Relaxed structures: InGa3Al2As6

One point defect at a time was put into InGa3Al2As6: Al vacancy; Li interstitial. The perfect cell has 36 atoms. Its lattice was held, and the atoms relaxed.

InGa3Al2As6 (P1), relaxed in r2SCAN:
36
Lattice="3.8482 -2.8701 7.7205 -2.559 5.7401 7.7172 -6.4072 -8.6102 -0.0032" pbc="T T T"
Al -5.111 -7.651 2.543
As -3.298 -6.121 3.176
In -1.28 -1.904 3.859
As -5.668 -3.252 4.538
As 0.739 -0.382 4.541
Al -3.854 -4.78 5.171
Al 2.553 -1.91 5.175
Al -3.854 0.96 5.171
As -1.934 -3.423 5.878
As -1.934 2.317 5.878
Ga 0.014 -4.788 6.476
Ga -6.393 -1.917 6.472
Ga 0.014 0.953 6.476
As -4.482 -6.238 7.075
As 1.926 -3.368 7.078
As -4.482 -0.498 7.075
Ga -2.559 -7.666 7.718
Ga -2.559 -1.926 7.718
Ga -2.559 3.814 7.718
As -0.637 -6.237 8.359
As -7.044 -3.367 8.356
As -0.637 -0.497 8.359
Ga -5.132 -4.787 8.958
Ga 1.275 -1.917 8.962
Ga -5.132 0.953 8.958
As -3.184 -9.164 9.557
As -3.184 -3.424 9.557
As -3.184 2.316 9.557
Al -1.263 -4.78 10.264
Al -1.263 0.96 10.264
As 0.55 -3.251 10.896
As 0.55 2.489 10.896
In -3.839 -7.644 11.576
In -3.839 -1.904 11.576
As -1.82 -0.382 12.259
As -4.493 -3.423 13.595

InGa3Al2As6 (P1), relaxed in PBEsol:
36
Lattice="3.8453 -2.8628 7.7125 -2.5522 5.7256 7.7068 -6.3976 -8.5884 -0.0057" pbc="T T T"
Al -5.102 -7.633 2.538
As -3.288 -6.105 3.168
In -1.277 -1.9 3.853
As -5.662 -3.244 4.532
As 0.736 -0.381 4.538
Al -3.847 -4.77 5.164
Al 2.55 -1.907 5.17
Al -3.847 0.956 5.164
As -1.929 -3.412 5.871
As -1.929 2.313 5.871
Ga 0.015 -4.775 6.469
Ga -6.383 -1.912 6.463
Ga 0.015 0.951 6.469
As -4.472 -6.225 7.066
As 1.926 -3.362 7.072
As -4.472 -0.499 7.066
Ga -2.552 -7.644 7.707
Ga -2.552 -1.918 7.707
Ga -2.552 3.807 7.707
As -0.633 -6.224 8.347
As -7.03 -3.361 8.341
As -0.633 -0.499 8.347
Ga -5.119 -4.775 8.944
Ga 1.279 -1.912 8.949
Ga -5.119 0.951 8.944
As -3.176 -9.139 9.544
As -3.176 -3.413 9.544
As -3.176 2.313 9.544
Al -1.256 -4.77 10.25
Al -1.256 0.956 10.25
As 0.557 -3.242 10.881
As 0.557 2.483 10.881
In -3.829 -7.626 11.56
In -3.829 -1.9 11.56
As -1.816 -0.381 12.245
As -4.481 -3.412 13.578

InGa3Al2As6 (started in P1), relaxed in r2SCAN+D3(BJ):
{"group": "C2", "cell": {"a": 12.754, "b": 5.711, "c": 8.092, "beta": 108.26}, "sites": [["Al", "4c", 0.1669, 0.167, 0.3297], ["As", "4c", 0.0012, 0.4035, 0.7617], ["As", "4c", 0.1666, 0.9131, 0.083], ["As", "4c", 0.1753, 0.9337, 0.5884], ["Ga", "2a", 0, 0.6647, 0], ["Ga", "4c", 0.1686, 0.166, 0.8391], ["In", "2b", 0, 0.6684, 0.5]]}

A neutral Al vacancy in InGa3Al2As6 (P1), 36-atom cell, relaxed in r2SCAN:
35
Lattice="3.8482 -2.8701 7.7205 -2.559 5.7401 7.7172 -6.4072 -8.6102 -0.0032" pbc="T T T"
Al -5.11 -7.659 2.539
As -3.275 -6.128 3.171
In -1.377 -1.815 3.851
As -5.682 -3.258 4.529
As 0.719 -0.377 4.547
Al -3.842 -4.772 5.167
Al 2.546 -1.91 5.176
As -1.908 -3.419 5.863
As -2.127 2.176 5.873
Ga 0.064 -4.844 6.422
Ga -6.332 -1.867 6.454
Ga -0.048 0.987 6.46
As -4.404 -0.395 6.966
As -4.493 -6.237 7.07
As 1.932 -3.383 7.087
Ga -2.566 -7.672 7.727
Ga -2.571 -1.893 7.706
Ga -2.535 3.774 7.671
As -0.622 -6.239 8.348
As -7.016 -3.351 8.33
As -0.627 -0.494 8.357
Ga -5.103 0.921 8.916
Ga -5.123 -4.787 8.956
Ga 1.244 -1.985 9.018
As -3.204 -9.176 9.574
As -3.181 -3.422 9.553
As -3.206 2.347 9.585
Al -1.212 -4.747 10.258
Al -1.269 0.941 10.29
As 0.557 2.481 10.902
As 0.441 -3.104 11.044
In -3.769 -1.879 11.587
In -3.883 -7.716 11.653
As -1.672 -0.483 12.268
As -4.485 -3.417 13.592

A neutral Al vacancy in InGa3Al2As6 (P1), 36-atom cell, relaxed in PBEsol:
35
Lattice="3.8453 -2.8628 7.7125 -2.5522 5.7256 7.7068 -6.3976 -8.5884 -0.0057" pbc="T T T"
Al -5.099 -7.647 2.53
As -3.255 -6.114 3.145
In -1.387 -1.805 3.832
As -5.684 -3.245 4.518
As 0.711 -0.379 4.545
Al -3.834 -4.758 5.145
Al 2.542 -1.91 5.185
As -1.896 -3.408 5.847
As -2.19 2.112 5.839
Ga 0.068 -4.848 6.392
Ga -6.307 -1.845 6.446
Ga -0.065 0.995 6.45
As -4.37 -0.338 6.871
As -4.492 -6.22 7.055
As 1.927 -3.385 7.097
Ga -2.524 3.744 7.645
Ga -2.561 -7.642 7.722
Ga -2.574 -1.872 7.676
As -0.617 -6.211 8.342
As -7.005 -3.349 8.3
As -0.626 -0.494 8.351
Ga -5.109 -4.774 8.949
Ga -5.084 0.914 8.871
Ga 1.236 -1.992 9.035
As -3.174 -3.394 9.535
As -3.203 -9.151 9.566
As -3.196 2.336 9.574
Al -1.192 -4.71 10.254
Al -1.276 0.911 10.309
As 0.556 2.466 10.895
As 0.429 -3.042 11.115
In -3.734 -1.848 11.578
In -3.88 -7.709 11.658
As -1.575 -0.555 12.297
As -4.47 -3.396 13.571

A neutral Al vacancy in InGa3Al2As6 (P1), 36-atom cell, relaxed in r2SCAN+D3(BJ):
35
Lattice="3.8333 -2.8556 7.6882 -2.5434 5.7113 7.6822 -6.3768 -8.5669 -0.006" pbc="T T T"
Al -5.083 -7.621 2.524
As -3.254 -6.097 3.149
In -1.375 -1.8 3.835
As -5.656 -3.243 4.505
As 0.717 -0.373 4.527
Al -3.821 -4.749 5.138
Al 2.535 -1.9 5.159
As -1.892 -3.407 5.835
As -2.138 2.148 5.843
Ga 0.072 -4.826 6.39
Ga -6.293 -1.851 6.421
Ga -0.053 0.984 6.431
As -4.368 -0.377 6.912
As -4.473 -6.207 7.033
As 1.926 -3.367 7.062
Ga -2.518 3.753 7.634
Ga -2.553 -7.63 7.693
Ga -2.555 -1.881 7.665
As -0.616 -6.206 8.312
As -6.979 -3.334 8.285
As -0.621 -0.492 8.321
Ga -5.095 -4.763 8.914
Ga -5.07 0.917 8.867
Ga 1.238 -1.977 8.987
As -3.186 -9.13 9.532
As -3.163 -3.402 9.507
As -3.185 2.337 9.545
Al -1.202 -4.719 10.213
Al -1.261 0.931 10.251
As 0.557 2.469 10.856
As 0.433 -3.074 11.017
In -3.739 -1.864 11.536
In -3.865 -7.682 11.606
As -1.631 -0.501 12.221
As -4.457 -3.398 13.531

A neutral Li interstitial in InGa3Al2As6 (P1), 36-atom cell, relaxed in r2SCAN:
37
Lattice="3.8482 -2.8701 7.7205 -2.559 5.7401 7.7172 -6.4072 -8.6102 -0.0032" pbc="T T T"
Al -5.128 -7.664 2.536
As -3.307 -6.135 3.188
Li -1.28 -4.777 3.855
In -1.277 -1.822 3.858
As -5.677 -3.243 4.534
As 0.762 -0.362 4.547
Al -3.905 -4.779 5.203
Al 2.547 -1.92 5.175
Al -3.841 0.95 5.175
As -1.946 -3.409 5.891
As -1.939 2.318 5.882
Ga 0.031 -4.792 6.512
Ga -6.391 -1.932 6.477
Ga 0.016 0.961 6.472
As -4.486 -6.242 7.082
As 1.924 -3.358 7.078
As -4.489 -0.497 7.06
Ga -2.566 -7.667 7.721
Ga -2.568 -1.889 7.747
Ga -2.546 3.85 7.691
As -0.623 -0.494 8.343
As -0.647 -6.242 8.365
As -7.031 -3.366 8.363
Ga -5.143 0.949 8.926
Ga -5.135 -4.804 8.959
Ga 1.284 -1.913 8.96
As -3.178 -3.45 9.526
As -3.174 2.332 9.541
As -3.182 -9.162 9.559
Al -1.217 0.962 10.233
Al -1.261 -4.789 10.265
As 0.527 -3.232 10.885
As 0.557 2.492 10.904
In -3.836 -7.648 11.578
In -3.836 -2.005 11.578
As -1.814 -0.391 12.246
As -4.503 -3.45 13.623

A neutral Li interstitial in InGa3Al2As6 (P1), 36-atom cell, relaxed in PBEsol:
37
Lattice="3.8453 -2.8628 7.7125 -2.5522 5.7256 7.7068 -6.3976 -8.5884 -0.0057" pbc="T T T"
Al -5.124 -7.65 2.529
As -3.302 -6.122 3.179
Li -1.277 -4.764 3.85
In -1.273 -1.824 3.854
As -5.672 -3.235 4.528
As 0.757 -0.361 4.545
Al -3.895 -4.768 5.194
Al 2.545 -1.917 5.17
Al -3.83 0.942 5.17
As -1.942 -3.395 5.888
As -1.932 2.315 5.874
Ga 0.029 -4.78 6.5
Ga -6.381 -1.925 6.466
Ga 0.017 0.96 6.466
As -4.475 -6.23 7.074
As 1.922 -3.352 7.071
As -4.482 -0.499 7.054
Ga -2.557 -7.645 7.71
Ga -2.562 -1.879 7.741
Ga -2.54 3.846 7.678
As -7.015 -3.36 8.347
As -0.617 -0.495 8.331
As -0.642 -6.228 8.352
Ga -5.122 -4.792 8.945
Ga 1.288 -1.908 8.948
Ga -5.129 0.948 8.917
As -3.175 -9.135 9.545
As -3.171 -3.44 9.514
As -3.165 2.331 9.523
Al -1.213 0.958 10.222
Al -1.254 -4.779 10.251
As 0.536 -3.225 10.87
As 0.565 2.486 10.889
In -3.825 -7.63 11.563
In -3.826 -1.995 11.561
As -1.806 -0.393 12.234
As -4.49 -3.437 13.604

A neutral Li interstitial in InGa3Al2As6 (P1), 36-atom cell, relaxed in r2SCAN+D3(BJ):
37
Lattice="3.8333 -2.8556 7.6882 -2.5434 5.7113 7.6822 -6.3768 -8.5669 -0.006" pbc="T T T"
Al -5.101 -7.627 2.521
As -3.29 -6.104 3.17
Li -1.273 -4.752 3.839
In -1.271 -1.811 3.843
As -5.648 -3.226 4.512
As 0.762 -0.359 4.528
Al -3.883 -4.756 5.178
Al 2.538 -1.912 5.154
Al -3.82 0.944 5.15
As -1.935 -3.391 5.865
As -1.928 2.306 5.856
Ga -6.36 -1.922 6.447
Ga 0.016 0.956 6.445
Ga 0.03 -4.769 6.483
As -4.462 -6.213 7.05
As 1.917 -3.344 7.048
As -4.465 -0.495 7.028
Ga -2.549 -7.626 7.685
Ga -2.551 -1.877 7.711
Ga -2.529 3.833 7.655
As -0.639 -6.212 8.328
As -6.993 -3.35 8.323
As -0.616 -0.494 8.306
Ga -5.107 -4.78 8.917
Ga 1.282 -1.904 8.92
Ga -5.114 0.945 8.886
As -3.162 -9.115 9.515
As -3.157 -3.432 9.482
As -3.153 2.322 9.497
Al -1.248 -4.767 10.218
Al -1.205 0.956 10.187
As 0.528 -3.215 10.836
As 0.559 2.481 10.855
In -3.814 -7.609 11.527
In -3.815 -1.994 11.525
As -1.799 -0.39 12.192
As -4.476 -3.433 13.562
